Relaxed structures: IrCo2Ni2

In IrCo2Ni2, every Ni atom was replaced by Fe, Pd or Pt. Each began in the structure of IrCo2Ni2, and the atoms and the lattice relaxed within its symmetry.

IrCo2Ni2 (P4/n), spin-polarized, relaxed in r2SCAN (VASP):
{"group": "P4/n", "origin": 2, "cell": {"a": 5.633, "c": 7.283}, "sites": [["Co", "8g", 0.0553, 0.6554, 0.3712], ["Ir", "2c", 0.25, 0.25, 0.3774], ["Ir", "2c", 0.25, 0.25, 0.8734], ["Ni", "8g", 0.0517, 0.6542, 0.8755]]}

IrCo2Ni2 (P4/n), spin-polarized, relaxed in PBEsol (VASP):
{"group": "P4/n", "origin": 2, "cell": {"a": 5.595, "c": 7.103}, "sites": [["Co", "8g", 0.0522, 0.6504, 0.3769], ["Ir", "2c", 0.25, 0.25, 0.377], ["Ir", "2c", 0.25, 0.25, 0.8719], ["Ni", "8g", 0.0518, 0.6502, 0.874]]}

IrCo2Pd2 (P4/n), spin-polarized, relaxed in PBEsol (VASP):
{"group": "P4/n", "origin": 2, "cell": {"a": 5.925, "c": 7.334}, "sites": [["Co", "8g", 0.0517, 0.6492, 0.3898], ["Ir", "2c", 0.25, 0.25, 0.3953], ["Ir", "2c", 0.25, 0.25, 0.8497], ["Pd", "8g", 0.05, 0.6464, 0.8634]]}

IrCo2Pt2 (P4/n), spin-polarized, relaxed in PBEsol (VASP):
{"group": "P4/n", "origin": 2, "cell": {"a": 5.98, "c": 7.329}, "sites": [["Co", "8g", 0.0535, 0.6491, 0.3886], ["Ir", "2c", 0.25, 0.25, 0.3973], ["Ir", "2c", 0.25, 0.25, 0.8525], ["Pt", "8g", 0.051, 0.647, 0.8612]]}

IrCo2Pt2 (P4/n), held on the lattice of IrCo2Ni2, spin-polarized, relaxed in r2SCAN (VASP):
{"group": "P4/n", "origin": 2, "cell": {"a": 5.631, "c": 7.283}, "sites": [["Co", "8g", 0.0561, 0.652, 0.3885], ["Ir", "2c", 0.25, 0.25, 0.398], ["Ir", "2c", 0.25, 0.25, 0.8513], ["Pt", "8g", 0.051, 0.6474, 0.8614]]}

IrCo2Pt2 (P4/n), held on the lattice of IrCo2Ni2, spin-polarized, relaxed in PBEsol (VASP):
{"group": "P4/n", "origin": 2, "cell": {"a": 5.595, "c": 7.103}, "sites": [["Co", "8g", 0.0561, 0.6485, 0.3888], ["Ir", "2c", 0.25, 0.25, 0.4008], ["Ir", "2c", 0.25, 0.25, 0.8508], ["Pt", "8g", 0.051, 0.647, 0.8603]]}
